Relaxed structures: MoO3

Biaxial strain was applied to MoO3 in the (010) plane. Positive strain is tensile. The atoms and the rest of the lattice relaxed, so that the only stress is the imposed one.

MoO3 (Cmcm), -0.8% biaxial strain in the (010) plane, relaxed in rev-vdW-DF2 (VASP):
{"group": "Cmcm", "cell": {"a": 3.738, "b": 14.591, "c": 3.717}, "sites": [["Mo", "4c", 0, 0.104, 0.25], ["O", "4c", 0, 0.0675, 0.75], ["O", "4c", 0, 0.2191, 0.25], ["O", "4c", 0, 0.4174, 0.75]]}

MoO3 (Cmcm), -1.6% biaxial strain in the (010) plane, relaxed in rev-vdW-DF2 (VASP):
{"group": "Cmcm", "cell": {"a": 3.707, "b": 14.799, "c": 3.687}, "sites": [["Mo", "4c", 0, 0.1044, 0.75], ["O", "4c", 0, 0.0672, 0.25], ["O", "4c", 0, 0.2178, 0.75], ["O", "4c", 0, 0.4186, 0.25]]}

MoO3 (Cmcm), -2.4% biaxial strain in the (010) plane, relaxed in rev-vdW-DF2 (VASP) (doubtful):
{"group": "Cmcm", "cell": {"a": 3.677, "b": 15.045, "c": 3.658}, "sites": [["Mo", "4c", 0, 0.1047, 0.25], ["O", "4c", 0, 0.0671, 0.75], ["O", "4c", 0, 0.2164, 0.25], ["O", "4c", 0, 0.4199, 0.75]]}

MoO3 (Cmcm), -2.4% biaxial strain in the (010) plane, other dimensions held, relaxed in rev-vdW-DF2 (VASP):
{"group": "Cmcm", "cell": {"a": 3.677, "b": 14.417, "c": 3.658}, "sites": [["Mo", "4c", 0, 0.1077, 0.25], ["O", "4c", 0, 0.0687, 0.75], ["O", "4c", 0, 0.2242, 0.25], ["O", "4c", 0, 0.4176, 0.75]]}
